Relaxed structures: Ga2TeSe

In Ga2TeSe, one Ga atom in 14 (next to 1 Ga and 3 Se) was replaced by Cd or Sn. All runs used one cell of 28 atoms, in which the atoms and the lattice relaxed.

Cd substituting for Ga (next to 1 Ga and 3 Se) in Ga2TeSe (R3m), 1 in 14, relaxed in PBE+D3(BJ) (GPAW):
{"group": "R3", "cell": {"a": 10.497, "c": 23.944}, "sites": [["Cd", "3a", 0, 0, 0.9405], ["Ga", "3a", 0, 0, 0.0485], ["Ga", "9b", 0.0415, 0.237, 0.6132], ["Ga", "9b", 0.0468, 0.2389, 0.7157], ["Ga", "9b", 0.1427, 0.7144, 0.0492], ["Ga", "9b", 0.144, 0.715, 0.9465], ["Se", "3a", 0, 0, 0.2353], ["Se", "9b", 0.0521, 0.2573, 0.8979], ["Se", "9b", 0.1391, 0.7085, 0.2353], ["Te", "3a", 0, 0, 0.4376], ["Te", "9b", 0.0481, 0.2384, 0.1047], ["Te", "9b", 0.1426, 0.7132, 0.4375]]}

Sn substituting for Ga (next to 1 Ga and 3 Se) in Ga2TeSe (R3m), 1 in 14, relaxed in PBE+D3(BJ) (GPAW):
{"group": "R3", "cell": {"a": 10.499, "c": 24.325}, "sites": [["Ga", "3a", 0, 0, 0.0558], ["Ga", "9b", 0.0429, 0.2338, 0.6136], ["Ga", "9b", 0.0469, 0.2376, 0.7146], ["Ga", "9b", 0.1421, 0.7129, 0.0479], ["Ga", "9b", 0.1422, 0.7097, 0.947], ["Se", "3a", 0, 0, 0.2347], ["Se", "9b", 0.0524, 0.2565, 0.8982], ["Se", "9b", 0.1415, 0.7106, 0.2346], ["Sn", "3a", 0, 0, 0.9448], ["Te", "3a", 0, 0, 0.4362], ["Te", "9b", 0.0496, 0.2444, 0.1047], ["Te", "9b", 0.1426, 0.7133, 0.4363]]}
